Relaxed structures: BeAg2SiTe3S

In BeAg2SiTe3S, every Be atom was replaced by Mg or Zn. Each began in the structure of BeAg2SiTe3S, and the atoms and the lattice relaxed within its symmetry.

BeAg2SiTe3S (P1), relaxed in PBEsol (VASP):
8
Lattice="-3.0511 3.0564 5.5518 3.0298 -2.8606 5.4359 3.0614 2.8715 -5.4477" pbc="T T T"
Te 1.831 1.458 -1.241
Te 1.595 4.304 1.389
Ag 2.931 0.128 2.895
Si 0.105 2.898 2.869
S 1.226 1.529 4.15
Be 0.117 0.261 5.387
Ag 2.86 2.954 5.404
Te 1.484 -1.164 6.802

MgAg2SiTe3S (P1), relaxed in r2SCAN (VASP):
8
Lattice="-3.1352 3.1338 5.9441 3.077 -3.0309 5.8538 3.1651 3.0628 -5.8874" pbc="T T T"
Te 1.783 1.344 -1.406
Te 1.453 4.591 1.603
Ag 3.115 0.054 3.03
Si 0.113 3.023 3.06
S 1.35 1.726 4.249
Mg 0.091 0.269 5.776
Ag 2.87 3.042 5.79
Te 1.624 -1.335 7.44

MgAg2SiTe3S (P1), relaxed in HSE06 (VASP):
8
Lattice="-3.1581 3.1515 5.9476 3.0898 -3.0377 5.8469 3.1803 3.0617 -5.8855" pbc="T T T"
Te 1.811 1.336 -1.408
Te 1.439 4.586 1.605
Ag 3.138 0.03 3.001
Si 0.104 3.034 3.068
S 1.337 1.741 4.251
Mg 0.079 0.277 5.778
Ag 2.877 3.071 5.797
Te 1.629 -1.316 7.442

ZnAg2SiTe3S (P1), relaxed in r2SCAN (VASP):
8
Lattice="-3.1306 3.1311 5.7696 3.0997 -2.972 5.6667 3.1483 2.9907 -5.6844" pbc="T T T"
Te 1.816 1.403 -1.362
Te 1.533 4.504 1.53
Ag 3.063 0.138 2.963
Si 0.117 2.998 2.986
S 1.29 1.662 4.208
Zn 0.077 0.229 5.649
Ag 2.922 3.009 5.598
Te 1.636 -1.265 7.154

ZnAg2SiTe3S (P1), relaxed in HSE06 (VASP):
8
Lattice="-3.1448 3.1486 5.796 3.1048 -2.9798 5.6832 3.1602 2.9961 -5.7057" pbc="T T T"
Te 1.838 1.392 -1.371
Te 1.515 4.506 1.537
Ag 3.072 0.112 2.95
Si 0.112 3.011 3.002
S 1.292 1.685 4.217
Ag 2.921 3.05 5.635
Zn 0.074 0.24 5.667
Te 1.636 -1.252 7.195
